Relaxed structures: HfZr3Sb2P2

In HfZr3Sb2P2, a fraction x of the Hf atoms was replaced by Sc. Every composition used one cell of 16 atoms with 2 of these sites, and the atoms and the lattice relaxed.

HfZr3Sb2P2 (Cm), relaxed in r2SCAN:
{"group": "Cm", "cell": {"a": 6.643, "b": 3.835, "c": 13.261, "beta": 90.0}, "sites": [["Hf", "2a", 0.4999, 0.5, 0.0006], ["P", "2a", 0.1667, 0.5, 0.3969], ["P", "2a", 0.1667, 0.5, 0.9007], ["Sb", "2a", 0, 0, 0.6484], ["Sb", "2a", 0.3333, 0, 0.1454], ["Zr", "2a", 0.3334, 0, 0.5002], ["Zr", "2a", 0.3334, 0, 0.7961], ["Zr", "2a", 0.4999, 0.5, 0.2936]]}

HfZr3Sb2P2 (Cm), relaxed in PBEsol:
{"group": "Cm", "cell": {"a": 6.553, "b": 3.783, "c": 13.206, "beta": 90.0}, "sites": [["Hf", "2a", 0.4999, 0.5, 0.0004], ["P", "2a", 0.1667, 0.5, 0.397], ["P", "2a", 0.1667, 0.5, 0.9002], ["Sb", "2a", 0, 0, 0.6482], ["Sb", "2a", 0.3333, 0, 0.1458], ["Zr", "2a", 0.3334, 0, 0.5], ["Zr", "2a", 0.3334, 0, 0.7962], ["Zr", "2a", 0.4999, 0.5, 0.294]]}

HfScZr6Sb4P4 (Cm), relaxed in PBEsol:
{"group": "Cm", "cell": {"a": 27.343, "b": 3.779, "c": 6.555, "beta": 103.85}, "sites": [["Hf", "2a", 0.0003, 0.5, 0.501], ["P", "2a", 0.1983, 0.5, 0.0317], ["P", "2a", 0.1985, 0, 0.532], ["P", "2a", 0.4501, 0, 0.7833], ["P", "2a", 0.4502, 0.5, 0.2832], ["Sb", "2a", 0.0735, 0, 0.7401], ["Sb", "2a", 0.0737, 0.5, 0.2415], ["Sb", "2a", 0.3236, 0, 0.3231], ["Sb", "2a", 0.3238, 0.5, 0.8236], ["Sc", "2a", 0.0017, 0, 0.0016], ["Zr", "2a", 0.1468, 0, 0.1478], ["Zr", "2a", 0.147, 0.5, 0.6466], ["Zr", "2a", 0.25, 0.5, 0.4164], ["Zr", "2a", 0.25, 0, 0.9166], ["Zr", "2a", 0.397, 0.5, 0.5624], ["Zr", "2a", 0.3974, 0, 0.0644]]}

ScZr3Sb2P2 (Cm), relaxed in r2SCAN:
{"group": "Cm", "cell": {"a": 6.658, "b": 3.844, "c": 13.389, "beta": 90.01}, "sites": [["P", "2a", 0.3333, 0, 0.6029], ["P", "2a", 0.3334, 0, 0.1009], ["Sb", "2a", 0, 0, 0.3534], ["Sb", "2a", 0.1667, 0.5, 0.8507], ["Sc", "2a", 0.4998, 0.5, 0.996], ["Zr", "2a", 0.0003, 0, 0.7064], ["Zr", "2a", 0.1663, 0.5, 0.4998], ["Zr", "2a", 0.1668, 0.5, 0.208]]}

ScZr3Sb2P2 (Cm), relaxed in PBEsol:
{"group": "Cm", "cell": {"a": 6.551, "b": 3.783, "c": 13.349, "beta": 90.01}, "sites": [["P", "2a", 0.3334, 0, 0.6031], ["P", "2a", 0.3334, 0, 0.1005], ["Sb", "2a", 0.1666, 0.5, 0.8511], ["Sb", "2a", 0.5, 0.5, 0.3534], ["Sc", "2a", 0.4998, 0.5, 0.9968], ["Zr", "2a", 0.0002, 0, 0.7059], ["Zr", "2a", 0.1665, 0.5, 0.5], ["Zr", "2a", 0.1668, 0.5, 0.2074]]}
